Relaxed structures: Zr6Ti10PN15

A second P atom was put on N sites at different distances from the first, in P-doped Zr3Ti5N8. All runs used one cell of 32 atoms, in which the atoms and the lattice relaxed.

Zr6Ti10PN15 (C222), relaxed in r2SCAN:
{"group": "C222", "cell": {"a": 6.273, "b": 17.782, "c": 6.273}, "sites": [["N", "2a", 0, 0, 0], ["N", "2b", 0, 0.5, 0], ["N", "2d", 0, 0, 0.5], ["N", "4g", 0, 0.2533, 0], ["N", "4h", 0, 0.2427, 0.5], ["N", "8l", 0.2491, 0.1227, 0.248], ["N", "8l", 0.2494, 0.1258, 0.7522], ["P", "2c", 0, 0.5, 0.5], ["Ti", "4g", 0, 0.3798, 0], ["Ti", "4h", 0, 0.1234, 0.5], ["Ti", "4k", 0.25, 0.25, 0.7482], ["Ti", "8l", 0.2334, 0.0004, 0.2334], ["Zr", "4g", 0, 0.1247, 0], ["Zr", "4h", 0, 0.3664, 0.5], ["Zr", "4k", 0.25, 0.25, 0.2464]]}

Zr6Ti10PN15 (C222), relaxed in PBEsol:
{"group": "C222", "cell": {"a": 6.228, "b": 17.637, "c": 6.23}, "sites": [["N", "2a", 0, 0, 0], ["N", "2b", 0, 0.5, 0], ["N", "2d", 0, 0, 0.5], ["N", "4g", 0, 0.2536, 0], ["N", "4h", 0, 0.2423, 0.5], ["N", "8l", 0.2495, 0.1222, 0.2485], ["N", "8l", 0.2496, 0.1256, 0.7517], ["P", "2c", 0, 0.5, 0.5], ["Ti", "4g", 0, 0.379, 0], ["Ti", "4h", 0, 0.1231, 0.5], ["Ti", "4k", 0.25, 0.25, 0.7496], ["Ti", "8l", 0.2337, 0.0001, 0.2329], ["Zr", "4g", 0, 0.125, 0], ["Zr", "4h", 0, 0.3659, 0.5], ["Zr", "4k", 0.25, 0.25, 0.247]]}

Zr6Ti10PN15 (C222), relaxed in r2SCAN+rVV10:
{"group": "C222", "cell": {"a": 6.261, "b": 17.743, "c": 6.261}, "sites": [["N", "2a", 0, 0, 0], ["N", "2b", 0, 0.5, 0], ["N", "2d", 0, 0, 0.5], ["N", "4g", 0, 0.2534, 0], ["N", "4h", 0, 0.2426, 0.5], ["N", "8l", 0.2492, 0.1226, 0.2481], ["N", "8l", 0.2494, 0.1258, 0.7522], ["P", "2c", 0, 0.5, 0.5], ["Ti", "4g", 0, 0.3795, 0], ["Ti", "4h", 0, 0.1232, 0.5], ["Ti", "4k", 0.25, 0.25, 0.7478], ["Ti", "8l", 0.234, 0.0003, 0.2335], ["Zr", "4g", 0, 0.1248, 0], ["Zr", "4h", 0, 0.3663, 0.5], ["Zr", "4k", 0.25, 0.25, 0.2467]]}

Zr3Ti5PN7 (P1), close pair, relaxed in r2SCAN:
32
Lattice="4.4747 4.5082 -0.015 4.4948 -4.5281 0.0313 -2.2538 -2.2078 -8.9676" pbc="T T T"
N 2.239 -4.47 -8.901
N 2.216 0.063 -8.91
Zr 0.015 -2.019 -6.976
N 2.238 -2.163 -6.77
N 6.691 -2.207 -6.772
Ti 2.089 0.103 -6.816
Ti 2.336 -4.58 -6.69
Zr 4.433 -2.317 -6.69
N 4.451 -4.439 -6.646
P 4.446 0.105 -6.534
P 4.476 2.171 -4.566
Ti 4.357 -4.427 -4.404
N 4.463 -2.299 -4.443
Ti 2.356 -2 -4.432
N 6.773 -0.078 -4.417
N 2.165 0.009 -4.438
Ti 2.093 2.131 -4.441
Ti 4.76 -0.21 -4.198
N 2.261 -2.236 -2.304
Ti 2.21 0.02 -2.251
N 2.235 2.234 -2.302
Zr 4.478 -2.289 -2.213
Ti 6.758 -0.071 -2.248
N -0.005 0.003 -2.233
N 4.509 -0.025 -2.154
Zr 4.498 2.254 -2.143
N 2.234 0.005 -0.17
Zr 2.269 -2.258 -0.073
Zr 6.709 -2.25 -0.032
Ti 4.553 0.021 -0.049
N 6.726 -0.005 -0.049
Ti 8.896 -0.026 -0.006

Zr3Ti5PN7 (P1), close pair, relaxed in PBEsol:
32
Lattice="4.4421 4.4694 -0.017 4.4576 -4.4847 0.0356 -2.2397 -2.1821 -8.8899" pbc="T T T"
N 2.214 -4.415 -8.813
N 2.198 0.069 -8.823
Zr -0.017 -1.984 -6.928
N 6.641 -2.167 -6.702
N 2.213 -2.15 -6.699
Ti 2.063 0.071 -6.714
Ti 2.323 -4.469 -6.614
N 4.416 -4.385 -6.578
Zr 4.419 -2.279 -6.64
P 4.408 0.128 -6.466
P 4.44 2.146 -4.541
Ti 4.353 -4.373 -4.374
N 4.437 -2.278 -4.404
Ti 6.528 -2.335 -4.387
Ti 2.352 -2.061 -4.399
N 6.708 -0.051 -4.38
N 2.17 0.001 -4.414
Ti 4.658 -0.218 -4.153
N 2.239 -2.229 -2.286
N 2.22 2.218 -2.294
Zr 4.451 -2.269 -2.185
N -0.005 -0.002 -2.222
Ti 2.197 0.002 -2.247
Ti 6.707 -0.038 -2.23
N 4.472 -0.022 -2.128
Zr 4.454 2.233 -2.127
N 2.214 0.007 -0.182
Zr 2.243 -2.238 -0.069
Zr 6.661 -2.217 -0.027
Ti 4.494 0.018 -0.035
N 6.675 0.003 -0.047
Ti 8.85 -0.013 -0.001

Zr3Ti5PN7 (P1), close pair, relaxed in r2SCAN+rVV10:
32
Lattice="4.4659 4.4968 -0.0138 4.4824 -4.5131 0.0307 -2.25 -2.204 -8.9453" pbc="T T T"
N 2.231 -4.456 -8.877
N 2.211 0.06 -8.882
Zr 0.003 -2.014 -6.958
Ti 2.082 0.088 -6.781
Ti 2.33 -4.544 -6.664
Zr 4.429 -2.308 -6.677
N 2.231 -2.166 -6.75
N 6.675 -2.198 -6.749
N 4.439 -4.425 -6.625
P 4.435 0.107 -6.52
P 4.466 2.168 -4.554
Ti 4.359 -4.409 -4.397
Ti 6.57 -2.375 -4.409
N 4.455 -2.293 -4.433
Ti 2.354 -2.023 -4.425
N 6.752 -0.064 -4.409
N 2.167 0.005 -4.431
Ti 4.722 -0.21 -4.189
N 2.255 -2.235 -2.3
Ti 2.213 0.014 -2.251
N 2.231 2.229 -2.298
Zr 4.471 -2.282 -2.207
Ti 6.737 -0.057 -2.247
N -0.004 0.002 -2.228
N 4.494 -0.022 -2.147
Zr 4.484 2.25 -2.136
N 2.228 0.005 -0.172
Zr 2.26 -2.253 -0.073
Zr 6.695 -2.238 -0.03
Ti 4.53 0.021 -0.044
N 6.712 -0.002 -0.049
Ti 8.887 -0.021 -0.003

Zr3Ti5PN7 (C222), middle pair, relaxed in r2SCAN:
{"group": "C222", "cell": {"a": 6.35, "b": 17.972, "c": 6.349}, "sites": [["N", "2b", 0, 0.5, 0], ["N", "2d", 0, 0, 0.5], ["N", "4g", 0, 0.2565, 0], ["N", "4h", 0, 0.2436, 0.5], ["N", "8l", 0.2499, 0.1281, 0.7499], ["N", "8l", 0.2499, 0.1244, 0.2501], ["P", "2a", 0, 0, 0], ["P", "2c", 0, 0.5, 0.5], ["Ti", "4g", 0, 0.3769, 0], ["Ti", "4h", 0, 0.1237, 0.5], ["Ti", "4k", 0.25, 0.25, 0.7507], ["Ti", "8l", 0.2486, 0.0015, 0.2514], ["Zr", "4g", 0, 0.1333, 0], ["Zr", "4h", 0, 0.3667, 0.5], ["Zr", "4k", 0.25, 0.25, 0.2499]]}

Zr3Ti5PN7 (C222), middle pair, relaxed in PBEsol:
{"group": "C222", "cell": {"a": 6.305, "b": 17.819, "c": 6.303}, "sites": [["N", "2b", 0, 0.5, 0], ["N", "2d", 0, 0, 0.5], ["N", "4g", 0, 0.257, 0], ["N", "4h", 0, 0.243, 0.5], ["N", "8l", 0.2499, 0.1237, 0.2501], ["N", "8l", 0.25, 0.1275, 0.75], ["P", "2a", 0, 0, 0], ["P", "2c", 0, 0.5, 0.5], ["Ti", "4g", 0, 0.377, 0], ["Ti", "4h", 0, 0.1234, 0.5], ["Ti", "4k", 0.25, 0.25, 0.7497], ["Ti", "8l", 0.2492, 0.0007, 0.2508], ["Zr", "4g", 0, 0.1337, 0], ["Zr", "4h", 0, 0.3663, 0.5], ["Zr", "4k", 0.25, 0.25, 0.2498]]}

Zr3Ti5PN7 (C222), middle pair, relaxed in r2SCAN+rVV10:
{"group": "C222", "cell": {"a": 6.338, "b": 17.932, "c": 6.337}, "sites": [["N", "2b", 0, 0.5, 0], ["N", "2d", 0, 0, 0.5], ["N", "4g", 0, 0.2567, 0], ["N", "4h", 0, 0.2435, 0.5], ["N", "8l", 0.2499, 0.1243, 0.2501], ["N", "8l", 0.2499, 0.1279, 0.7499], ["P", "2a", 0, 0, 0], ["P", "2c", 0, 0.5, 0.5], ["Ti", "4g", 0, 0.377, 0], ["Ti", "4h", 0, 0.1238, 0.5], ["Ti", "4k", 0.25, 0.25, 0.7505], ["Ti", "8l", 0.2482, 0.0013, 0.2519], ["Zr", "4g", 0, 0.1333, 0], ["Zr", "4h", 0, 0.3666, 0.5], ["Zr", "4k", 0.25, 0.25, 0.2498]]}

Zr3Ti5PN7 (C2), far pair, relaxed in r2SCAN:
{"group": "C2", "cell": {"a": 6.36, "b": 17.998, "c": 6.339, "beta": 90.58}, "sites": [["N", "2a", 0, 0.5018, 0], ["N", "2a", 0, 0.7536, 0], ["N", "2a", 0, 0.9959, 0], ["N", "2b", 0, 0.2582, 0.5], ["N", "2b", 0, 0.5002, 0.5], ["N", "2b", 0, 0.7422, 0.5], ["N", "4c", 0.2456, 0.6217, 0.2525], ["N", "4c", 0.2474, 0.6236, 0.7492], ["N", "4c", 0.2487, 0.3761, 0.2493], ["N", "4c", 0.2491, 0.3787, 0.7509], ["P", "2a", 0, 0.2409, 0], ["P", "2b", 0, 0.0016, 0.5], ["Ti", "2a", 0, 0.1081, 0], ["Ti", "2a", 0, 0.8814, 0], ["Ti", "2b", 0, 0.3769, 0.5], ["Ti", "2b", 0, 0.6216, 0.5], ["Ti", "4c", 0.227, 0.4993, 0.2385], ["Ti", "4c", 0.2311, 0.4985, 0.7659], ["Ti", "4c", 0.2324, 0.7543, 0.7348], ["Zr", "2a", 0, 0.38, 0], ["Zr", "2a", 0, 0.6243, 0], ["Zr", "2b", 0, 0.1348, 0.5], ["Zr", "2b", 0, 0.869, 0.5], ["Zr", "4c", 0.232, 0.7527, 0.2622]]}

Zr3Ti5PN7 (C2), far pair, relaxed in PBEsol:
{"group": "C2", "cell": {"a": 6.313, "b": 17.851, "c": 6.291, "beta": 90.54}, "sites": [["N", "2a", 0, 0.0003, 0], ["N", "2a", 0, 0.2423, 0], ["N", "2a", 0, 0.7588, 0], ["N", "2b", 0, 0.0019, 0.5], ["N", "2b", 0, 0.2539, 0.5], ["N", "2b", 0, 0.4956, 0.5], ["N", "4c", 0.2465, 0.1215, 0.7522], ["N", "4c", 0.2482, 0.1238, 0.2495], ["N", "4c", 0.2491, 0.8759, 0.7494], ["N", "4c", 0.2493, 0.8788, 0.2505], ["P", "2a", 0, 0.5017, 0], ["P", "2b", 0, 0.7406, 0.5], ["Ti", "2a", 0, 0.1218, 0], ["Ti", "2a", 0, 0.8771, 0], ["Ti", "2b", 0, 0.3804, 0.5], ["Ti", "2b", 0, 0.6082, 0.5], ["Ti", "4c", 0.2288, 0.9994, 0.7364], ["Ti", "4c", 0.2308, 0.9988, 0.2656], ["Ti", "4c", 0.2329, 0.2535, 0.2349], ["Zr", "2a", 0, 0.3689, 0], ["Zr", "2a", 0, 0.6354, 0], ["Zr", "2b", 0, 0.1246, 0.5], ["Zr", "2b", 0, 0.88, 0.5], ["Zr", "4c", 0.2325, 0.2525, 0.7626]]}

Zr3Ti5PN7 (C2), far pair, relaxed in r2SCAN+rVV10:
{"group": "C2", "cell": {"a": 6.347, "b": 17.958, "c": 6.326, "beta": 90.56}, "sites": [["N", "2a", 0, 0.0002, 0], ["N", "2a", 0, 0.242, 0], ["N", "2a", 0, 0.7583, 0], ["N", "2b", 0, 0.0019, 0.5], ["N", "2b", 0, 0.2538, 0.5], ["N", "2b", 0, 0.4959, 0.5], ["N", "4c", 0.2458, 0.1216, 0.7524], ["N", "4c", 0.2475, 0.1236, 0.2492], ["N", "4c", 0.2488, 0.876, 0.7492], ["N", "4c", 0.2491, 0.8787, 0.2508], ["P", "2a", 0, 0.5016, 0], ["P", "2b", 0, 0.7409, 0.5], ["Ti", "2a", 0, 0.1214, 0], ["Ti", "2a", 0, 0.8772, 0], ["Ti", "2b", 0, 0.381, 0.5], ["Ti", "2b", 0, 0.6083, 0.5], ["Ti", "4c", 0.2282, 0.9993, 0.7373], ["Ti", "4c", 0.2308, 0.9986, 0.2655], ["Ti", "4c", 0.2327, 0.2541, 0.2347], ["Zr", "2a", 0, 0.369, 0], ["Zr", "2a", 0, 0.6349, 0], ["Zr", "2b", 0, 0.1245, 0.5], ["Zr", "2b", 0, 0.88, 0.5], ["Zr", "4c", 0.2322, 0.2527, 0.7624]]}
